Relaxed structures: Ba2In5Al3

One point defect at a time was put into Ba2In5Al3: Al vacancy (4-fold site); Al vacancy (5-fold site); In vacancy (site 3 of 4). The perfect cell has 30 atoms. Its lattice was held, and the atoms relaxed.

A neutral Al vacancy (4-fold site) in Ba2In5Al3 (P-4m2), 30-atom cell, relaxed in r2SCAN:
{"group": "C222", "cell": {"a": 6.848, "b": 20.543, "c": 11.747}, "sites": [["Al", "4h", 0, 0.3274, 0.5], ["Al", "4k", 0.25, 0.25, 0.3768], ["Al", "8l", 0.2298, 0.4101, 0.6182], ["Ba", "4k", 0.25, 0.25, 0.7435], ["Ba", "8l", 0.249, 0.0838, 0.2647], ["In", "2a", 0, 0, 0], ["In", "2b", 0, 0.5, 0], ["In", "2c", 0, 0.5, 0.5], ["In", "4g", 0, 0.1654, 0], ["In", "4g", 0, 0.3343, 0], ["In", "4h", 0, 0.1656, 0.5], ["In", "4k", 0.25, 0.25, 0.1443], ["In", "8l", 0.2497, 0.083, 0.8512]]}

A neutral Al vacancy (4-fold site) in Ba2In5Al3 (P-4m2), 30-atom cell, relaxed in PBEsol:
{"group": "C222", "cell": {"a": 6.76, "b": 20.28, "c": 11.655}, "sites": [["Al", "4h", 0, 0.3288, 0.5], ["Al", "4k", 0.25, 0.25, 0.3764], ["Al", "8l", 0.2362, 0.4122, 0.6178], ["Ba", "4k", 0.25, 0.25, 0.7419], ["Ba", "8l", 0.2492, 0.4159, 0.2646], ["In", "2a", 0, 0, 0], ["In", "2b", 0, 0.5, 0], ["In", "2c", 0, 0.5, 0.5], ["In", "4g", 0, 0.1653, 0], ["In", "4g", 0, 0.3346, 0], ["In", "4h", 0, 0.1659, 0.5], ["In", "4k", 0.25, 0.25, 0.1447], ["In", "8l", 0.2487, 0.0828, 0.85]]}

A neutral Al vacancy (5-fold site) in Ba2In5Al3 (P-4m2), 30-atom cell, relaxed in r2SCAN:
29
Lattice="-4.842 -4.842 0 -4.842 9.6841 0 0 0 -11.7466" pbc="T T T"
In -4.842 0 -11.726
In -2.421 2.421 -11.744
In -2.406 0.003 -10.013
In -7.263 4.842 -10.012
In -2.436 4.839 -10.013
Ba -4.842 7.263 -8.755
Ba -4.821 -2.416 -8.676
Ba -4.863 2.416 -8.676
Al -2.399 -0.044 -7.243
Al -7.263 4.842 -7.238
Al -2.443 4.886 -7.243
Al -4.842 0 -5.892
In -2.421 2.421 -5.854
Al -4.866 4.821 -5.907
Al -9.66 4.863 -5.907
In -7.651 2.437 -5.672
In -6.875 7.248 -5.672
Al -4.705 -2.453 -4.519
Al -4.979 2.453 -4.519
Ba -2.441 0.054 -3.072
Ba -2.401 4.788 -3.072
Ba -7.263 4.842 -3.031
In -4.842 7.263 -1.998
In -4.815 -2.43 -1.719
In -4.869 2.43 -1.719
In -7.327 2.42 -0.026
In -4.853 4.905 -0.031
In -7.199 7.265 -0.026
In -4.831 9.621 -0.031

A neutral Al vacancy (5-fold site) in Ba2In5Al3 (P-4m2), 30-atom cell, relaxed in PBEsol:
29
Lattice="-4.7803 -4.7803 0 -4.7801 9.5604 0 0 0 -11.6551" pbc="T T T"
In -4.78 0 -11.623
In -2.39 2.39 -11.643
In -2.363 -0.007 -9.927
In -7.17 4.78 -9.935
In -2.417 4.788 -9.927
Ba -4.78 7.17 -8.667
Ba -4.762 -2.388 -8.579
Ba -4.799 2.388 -8.579
Al -2.37 -0.068 -7.178
Al -7.191 0.067 -7.178
Al -7.17 4.78 -7.163
Al -4.78 0 -5.844
In -2.39 2.39 -5.802
Al -9.541 4.769 -5.822
Al -4.799 4.791 -5.822
In -7.643 2.402 -5.555
In -6.697 7.158 -5.555
Al -4.62 -2.418 -4.49
Al -4.94 2.418 -4.49
Ba -7.122 -0.085 -3.042
Ba -2.439 0.085 -3.042
Ba -7.17 4.78 -2.996
In -4.78 7.17 -2.201
In -4.746 -2.405 -1.712
In -4.814 2.405 -1.712
In -7.274 2.388 -0.067
In -4.792 4.884 -0.072
In -7.066 7.172 -0.067
In -4.769 9.457 -0.072

A neutral In vacancy (site 3 of 4) in Ba2In5Al3 (P-4m2), 30-atom cell, relaxed in r2SCAN:
{"group": "C222", "cell": {"a": 6.848, "b": 20.543, "c": 11.747}, "sites": [["Al", "2c", 0, 0.5, 0.5], ["Al", "4h", 0, 0.1657, 0.5], ["Al", "4k", 0.25, 0.25, 0.6214], ["Al", "8l", 0.2466, 0.0819, 0.388], ["Ba", "4k", 0.25, 0.25, 0.2604], ["Ba", "8l", 0.2494, 0.4162, 0.733], ["In", "2a", 0, 0, 0], ["In", "2b", 0, 0.5, 0], ["In", "4g", 0, 0.1645, 0], ["In", "4g", 0, 0.3349, 0], ["In", "4h", 0, 0.3326, 0.5], ["In", "4k", 0.25, 0.25, 0.8555], ["In", "8l", 0.2489, 0.0824, 0.1517]]}

A neutral In vacancy (site 3 of 4) in Ba2In5Al3 (P-4m2), 30-atom cell, relaxed in PBEsol:
{"group": "C222", "cell": {"a": 6.76, "b": 20.28, "c": 11.655}, "sites": [["Al", "2c", 0, 0.5, 0.5], ["Al", "4h", 0, 0.1663, 0.5], ["Al", "4k", 0.25, 0.25, 0.6189], ["Al", "8l", 0.2255, 0.0747, 0.3929], ["Ba", "4k", 0.25, 0.25, 0.2643], ["Ba", "8l", 0.2465, 0.4153, 0.7353], ["In", "2a", 0, 0, 0], ["In", "2b", 0, 0.5, 0], ["In", "4g", 0, 0.1642, 0], ["In", "4g", 0, 0.3353, 0], ["In", "4h", 0, 0.3377, 0.5], ["In", "4k", 0.25, 0.25, 0.8541], ["In", "8l", 0.2479, 0.0823, 0.1553]]}
